HfTiCu2Ge2 (Cmmm)

HfTiCu2Ge2 was modelled from HfTiCu2Ge2 (I4mm; itself made from HfCuGe by substitution) by rearranging the Ti and Hf atoms into a pattern of space group Cmmm.

Structure relaxed by PBEsol in the program VASP. Relaxed separately: the machine-learned potential PET-MAD-S 1.6.

Computing times, on virtual CPUs of a shared server
Method | k-points | One run
PBEsol (VASP) | 7×7×7 | 3 min on 8 CPUs
r2SCAN (VASP) | 7×7×7 | 4.9 min on 12 CPUs
PET-MAD-S 1.6 | n/a | under 1 s on 1 CPU
One run is the wall time to compute the 12-atom cell from scratch, at fixed geometry with those k-points, plus any analysis of its bands, orbitals and charges, which differs between methods.

The density of states is a broadened average over interpolated bands, and can be 20% or more from the value at the Fermi level itself. The k-mesh alone can make changes of about 3% in the density of states, so its trend here is hardly resolved.

data_HfTiCu2Ge2
_symmetry_space_group_name_H-M 'Cmmm'
_symmetry_Int_Tables_number 65
_cell_length_a 5.208
_cell_length_b 13.22
_cell_length_c 5.211
_cell_angle_alpha 90
_cell_angle_beta 90
_cell_angle_gamma 90
loop_
_atom_site_label
_atom_site_fract_x
_atom_site_fract_y
_atom_site_fract_z
Ti1 0 0.3305 0
Hf1 0 0.1703 0.5
Cu1 0.251 0 0.2461
Ge1 0 0.1317 0
Ge2 0 0.373 0.5

Property | Method and value
Formation energy (eV/atom) | PBEsol gives −0.528, PET-MAD-S 1.6 gives −0.507
Volume per atom (Å³) | PBEsol gives 14.95, PET-MAD-S 1.6 gives 15.18
Bulk modulus (GPa) | PET-MAD-S 1.6 gives 134
Density of states within 0.4 eV of E_F (states/eV per atom) | PBEsol gives 0.37

It has no band gap in PBEsol, and the states at the Fermi level are mainly Ti d and Hf d.

At 0 K, PET-MAD-S 1.6 finds no imaginary vibration in a supercell of 48 atoms.